Relaxed structures: TaGe2

Films of TaGe2 with (0001) faces were cut to different thicknesses. Each has the bulk's composition, and bare surfaces. The in-plane lattice was held at the bulk's, and all atoms relaxed.

TaGe2 (P6222), relaxed in PBEsol (GPAW):
{"group": "P6_222", "cell": {"a": 4.943, "c": 6.739}, "sites": [["Ge", "6j", 0.1641, 0.3281, 0.5], ["Ta", "3d", 0, 0.5, "1/6"]]}

The (0001) surface of TaGe2 (P6222), 4.5 Å film, relaxed in PBEsol (GPAW):
6
Lattice="4.9435 0 0 -2.4718 4.2812 0 0 0 15.244" pbc="T T F"
Ge -0.139 1.347 6.356
Ge 2.611 2.934 6.356
Ta 2.472 0 6.806
Ta 1.236 2.141 8.438
Ge 3.846 0.794 8.888
Ge -1.375 3.488 8.888

The (0001) surface of TaGe2 (P6222), 6.7 Å film, relaxed in PBEsol (GPAW):
9
Lattice="4.9435 0 0 -2.4718 4.2812 0 0 0 17.4881" pbc="T T F"
Ge 0.032 1.527 6.34
Ge 2.44 2.754 6.34
Ta 2.472 0 6.633
Ge 3.761 0.683 8.744
Ta 1.236 2.141 8.744
Ge -1.29 3.599 8.744
Ta -1.236 2.141 10.855
Ge 1.307 0.791 11.148
Ge 1.165 3.49 11.148

The (0001) surface of TaGe2 (P6222), 9.0 Å film, relaxed in PBEsol (GPAW):
12
Lattice="4.9435 0 0 -2.4718 4.2812 0 0 0 19.7321" pbc="T T F"
Ge 0.05 1.543 6.317
Ge 2.422 2.738 6.317
Ta 2.472 0 6.609
Ge 3.752 0.699 8.71
Ge -1.28 3.583 8.71
Ta 1.236 2.141 8.78
Ge 1.191 0.699 11.022
Ta -1.236 2.141 10.952
Ge 1.28 3.583 11.022
Ta 2.472 0 13.123
Ge -0.05 1.543 13.415
Ge 2.522 2.738 13.415

The (0001) surface of TaGe2 (P6222), 11.2 Å film, relaxed in PBEsol (GPAW):
15
Lattice="4.9435 0 0 -2.4718 4.2812 0 0 0 21.9762" pbc="T T F"
Ge 0.074 1.531 6.297
Ge 2.398 2.75 6.297
Ta 2.472 0 6.616
Ge 3.773 0.715 8.692
Ge -1.301 3.567 8.692
Ta 1.236 2.141 8.771
Ge 1.222 0.705 10.988
Ta -1.236 2.141 10.988
Ge 1.25 3.576 10.988
Ta 2.472 0 13.205
Ge -0.034 1.371 13.285
Ge 2.505 2.91 13.285
Ta 1.236 2.141 15.36
Ge 3.58 0.701 15.679
Ge -1.109 3.58 15.679
